Crystal record: Cs2Rb2Li2BiSb (Pm)

Cs2Rb2Li2BiSb was derived from CsRbAgSb (P21/m) by replacing Ag by Li, then replacing 50% of the Sb by Bi in an ordered pattern.

Structure relaxed by r2SCAN in our DFT code. Relaxed separately: PBEsol (our DFT code) and the machine-learned potential SevenNet-l3i5+D3(BJ).

Computing times, on virtual CPUs of a shared AMD EPYC server
Method | k-points | One run
r2SCAN (our DFT code) | 4×4×4 | 1.8 min on 1 CPU
PBEsol (our DFT code) | 4×4×4 | 54 s on 1 CPU
r2SCAN+D3(BJ)-ATM (our DFT code) | 4×4×4 | 57 s on 1 CPU
TASK (GPAW) | 4×4×4 | not given
r2SCANh (VASP) | 2×3×2 | not given
HSE06 (our DFT code) | 2×3×2 | 67 s on 1 CPU
SevenNet-l3i5+D3(BJ) | n/a | under 1 s on 1 CPU
One run is the wall time to compute the 8-atom cell from scratch, at fixed geometry with those k-points, plus any analysis of its bands, orbitals and charges, which differs between methods.

Spin-orbit coupling is left out of the properties listed below, though the crystal holds Bi and Sb.

The crystal is monoclinic (Pm). Its primitive cell in POSCAR format:
Cs2Rb2Li2BiSb
1.0
6.884 0 0.0571
0 6.6272 0
-2.0237 0 7.4226
Rb Li Bi Sb Cs
2 2 1 1 2
Direct
0.792 0.75 0.4888
0.2087 0.25 0.5193
0.997 0.4958 0.9949
0.997 0.0042 0.9949
0.2174 0.75 0.2522
0.7767 0.25 0.7444
0.4531 0.75 0.8124
0.5581 0.25 0.1931

Band gap (eV): r2SCAN gives 1.14, PBEsol gives 0.70
Formation energy (eV/atom): r2SCAN gives −0.588, PBEsol gives −0.453, SevenNet-l3i5+D3(BJ) gives −0.415
Volume per atom (Å³): r2SCAN gives 42.42, PBEsol gives 40.70, SevenNet-l3i5+D3(BJ) gives 40.30
Bulk modulus (GPa): PBEsol gives 13, SevenNet-l3i5+D3(BJ) gives 15
Harmonic-mean electron mass (m_e): r2SCAN gives 0.187, PBEsol gives 0.149
Shear modulus (GPa): PBEsol gives 6, SevenNet-l3i5+D3(BJ) gives 7

In r2SCAN the gap is indirect; the valence edge is mainly Bi p. TASK in the program GPAW disagrees on the band gap, giving 2.45 eV. The hybrid r2SCANh in the program VASP disagrees on the band gap, giving 1.50 eV.

At 0 K, r2SCAN finds no imaginary vibration at the zone centre.